Relaxed structures: MgHg3S2Te2

In MgHg3S2Te2, every Hg atom was replaced by Be or Zn. Each began in the structure of MgHg3S2Te2, and the atoms and the lattice relaxed within its symmetry.

MgHg3S2Te2 (R3m), relaxed in OFR2 (VASP):
{"group": "R3m", "cell": {"a": 4.374, "c": 42.925}, "sites": [["Hg", "3a", 0, 0, 0.2497], ["Hg", "3a", 0, 0, 0.5078], ["Hg", "3a", 0, 0, 0.9933], ["Mg", "3a", 0, 0, 0.7494], ["S", "3a", 0, 0, 0.3097], ["S", "3a", 0, 0, 0.5668], ["Te", "3a", 0, 0, 0.0592], ["Te", "3a", 0, 0, 0.8141]]}

MgBe3S2Te2 (R3m), relaxed in r2SCAN (our DFT code):
{"group": "R3m", "cell": {"a": 3.843, "c": 38.787}, "sites": [["Be", "3a", 0, 0, 0.2509], ["Be", "3a", 0, 0, 0.5145], ["Be", "3a", 0, 0, 0.9867], ["Mg", "3a", 0, 0, 0.7525], ["S", "3a", 0, 0, 0.3046], ["S", "3a", 0, 0, 0.5681], ["Te", "3a", 0, 0, 0.0489], ["Te", "3a", 0, 0, 0.8238]]}

MgBe3S2Te2 (R3m), relaxed in PBEsol (our DFT code):
{"group": "R3m", "cell": {"a": 3.801, "c": 38.653}, "sites": [["Be", "3a", 0, 0, 0.0138], ["Be", "3a", 0, 0, 0.4851], ["Be", "3a", 0, 0, 0.7492], ["Mg", "3a", 0, 0, 0.2473], ["S", "3a", 0, 0, 0.4316], ["S", "3a", 0, 0, 0.6955], ["Te", "3a", 0, 0, 0.1758], ["Te", "3a", 0, 0, 0.9518]]}

MgBe3S2Te2 (R3m), relaxed in OFR2 (VASP):
{"group": "R3m", "cell": {"a": 3.821, "c": 38.646}, "sites": [["Be", "3a", 0, 0, 0.0133], ["Be", "3a", 0, 0, 0.4855], ["Be", "3a", 0, 0, 0.7492], ["Mg", "3a", 0, 0, 0.2474], ["S", "3a", 0, 0, 0.4318], ["S", "3a", 0, 0, 0.6954], ["Te", "3a", 0, 0, 0.1763], ["Te", "3a", 0, 0, 0.9511]]}

MgBe3S2Te2 (R3m), relaxed in HSE06 (VASP):
{"group": "R3m", "cell": {"a": 3.822, "c": 38.709}, "sites": [["Be", "3a", 0, 0, 0.0135], ["Be", "3a", 0, 0, 0.4854], ["Be", "3a", 0, 0, 0.7491], ["Mg", "3a", 0, 0, 0.2474], ["S", "3a", 0, 0, 0.4319], ["S", "3a", 0, 0, 0.6955], ["Te", "3a", 0, 0, 0.176], ["Te", "3a", 0, 0, 0.9513]]}

MgZn3S2Te2 (R3m), relaxed in LDA (VASP):
{"group": "R3m", "cell": {"a": 4.032, "c": 40.479}, "sites": [["Mg", "3a", 0, 0, 0.7514], ["S", "3a", 0, 0, 0.3071], ["S", "3a", 0, 0, 0.568], ["Te", "3a", 0, 0, 0.0532], ["Te", "3a", 0, 0, 0.8193], ["Zn", "3a", 0, 0, 0.2502], ["Zn", "3a", 0, 0, 0.5116], ["Zn", "3a", 0, 0, 0.9893]]}

MgZn3S2Te2 (R3m), relaxed in OFR2 (VASP):
{"group": "R3m", "cell": {"a": 4.074, "c": 40.688}, "sites": [["Mg", "3a", 0, 0, 0.2488], ["S", "3a", 0, 0, 0.4321], ["S", "3a", 0, 0, 0.6928], ["Te", "3a", 0, 0, 0.181], ["Te", "3a", 0, 0, 0.9463], ["Zn", "3a", 0, 0, 0.0104], ["Zn", "3a", 0, 0, 0.4888], ["Zn", "3a", 0, 0, 0.7498]]}

MgZn3S2Te2 (R3m), relaxed in HSE06 (VASP):
{"group": "R3m", "cell": {"a": 4.119, "c": 41.07}, "sites": [["Mg", "3a", 0, 0, 0.7511], ["S", "3a", 0, 0, 0.3074], ["S", "3a", 0, 0, 0.5676], ["Te", "3a", 0, 0, 0.0543], ["Te", "3a", 0, 0, 0.8186], ["Zn", "3a", 0, 0, 0.2503], ["Zn", "3a", 0, 0, 0.5108], ["Zn", "3a", 0, 0, 0.99]]}
